Relaxed structures: NaHoO2

In NaHoO2, every Na atom was replaced by Li, Rb or Ag. Each began in the structure of NaHoO2, and the atoms and the lattice relaxed within its symmetry.

NaHoO2 (R-3m), spin-polarized, relaxed in r2SCAN0 (VASP):
{"group": "R-3m", "cell": {"a": 3.391, "c": 16.377}, "sites": [["Ho", "3b", 0, 0, 0.5], ["Na", "3a", 0, 0, 0], ["O", "6c", 0, 0, 0.2379]]}

NaHoO2 (R-3m), spin-polarized, relaxed in HSE06 (our DFT code):
{"group": "R-3m", "cell": {"a": 3.402, "c": 16.567}, "sites": [["Ho", "3b", 0, 0, 0.5], ["Na", "3a", 0, 0, 0], ["O", "6c", 0, 0, 0.2371]]}

LiHoO2 (R-3m), spin-polarized, unstable to distortion according to a learned potential, relaxed in PBEsol (our DFT code):
{"group": "R-3m", "cell": {"a": 3.319, "c": 14.892}, "sites": [["Ho", "3b", 0, 0, 0.5], ["Li", "3a", 0, 0, 0], ["O", "6c", 0, 0, 0.246]]}

LiHoO2 (R-3m), spin-polarized, unstable to distortion according to a learned potential, relaxed in r2SCAN (VASP):
{"group": "R-3m", "cell": {"a": 3.337, "c": 14.962}, "sites": [["Ho", "3b", 0, 0, 0.5], ["Li", "3a", 0, 0, 0], ["O", "6c", 0, 0, 0.2462]]}

LiHoO2 (R-3m), spin-polarized, unstable to distortion according to a learned potential, relaxed in r2SCAN0 (VASP):
{"group": "R-3m", "cell": {"a": 3.341, "c": 14.905}, "sites": [["Ho", "3b", 0, 0, 0.5], ["Li", "3a", 0, 0, 0], ["O", "6c", 0, 0, 0.2459]]}

LiHoO2 (R-3m), spin-polarized, unstable to distortion according to a learned potential, relaxed in HSE06 (our DFT code):
{"group": "R-3m", "cell": {"a": 3.349, "c": 15.038}, "sites": [["Ho", "3b", 0, 0, 0.5], ["Li", "3a", 0, 0, 0], ["O", "6c", 0, 0, 0.2453]]}

AgHoO2 (R-3m), spin-polarized, not the ground state, unstable to distortion according to a learned potential, relaxed in r2SCAN (VASP):
{"group": "R-3m", "cell": {"a": 3.458, "c": 16.398}, "sites": [["Ag", "3a", 0, 0, 0], ["Ho", "3b", 0, 0, 0.5], ["O", "6c", 0, 0, 0.2339]]}

AgHoO2 (R-3m), spin-polarized, not the ground state, unstable to distortion according to a learned potential, relaxed in r2SCAN-L (VASP):
{"group": "R-3m", "cell": {"a": 3.46, "c": 16.531}, "sites": [["Ag", "3a", 0, 0, 0], ["Ho", "3b", 0, 0, 0.5], ["O", "6c", 0, 0, 0.2336]]}

AgHoO2 (R-3m), spin-polarized, not the ground state, unstable to distortion according to a learned potential, relaxed in HSE06 (our DFT code):
{"group": "R-3m", "cell": {"a": 3.456, "c": 16.654}, "sites": [["Ag", "3a", 0, 0, 0], ["Ho", "3b", 0, 0, 0.5], ["O", "6c", 0, 0, 0.233]]}

AgHoO2 (R-3m), held on the lattice of NaHoO2, spin-polarized, relaxed in PBEsol (our DFT code):
{"group": "R-3m", "cell": {"a": 3.374, "c": 16.475}, "sites": [["Ag", "3a", 0, 0, 0], ["Ho", "3b", 0, 0, 0.5], ["O", "6c", 0, 0, 0.2345]]}

AgHoO2 (R-3m), held on the lattice of NaHoO2, spin-polarized, relaxed in r2SCAN (VASP):
{"group": "R-3m", "cell": {"a": 3.389, "c": 16.448}, "sites": [["Ag", "3a", 0, 0, 0], ["Ho", "3b", 0, 0, 0.5], ["O", "6c", 0, 0, 0.2347]]}

AgHoO2 (R-3m), held on the lattice of NaHoO2, spin-polarized, relaxed in HSE06 (our DFT code):
{"group": "R-3m", "cell": {"a": 3.402, "c": 16.568}, "sites": [["Ag", "3a", 0, 0, 0], ["Ho", "3b", 0, 0, 0.5], ["O", "6c", 0, 0, 0.234]]}
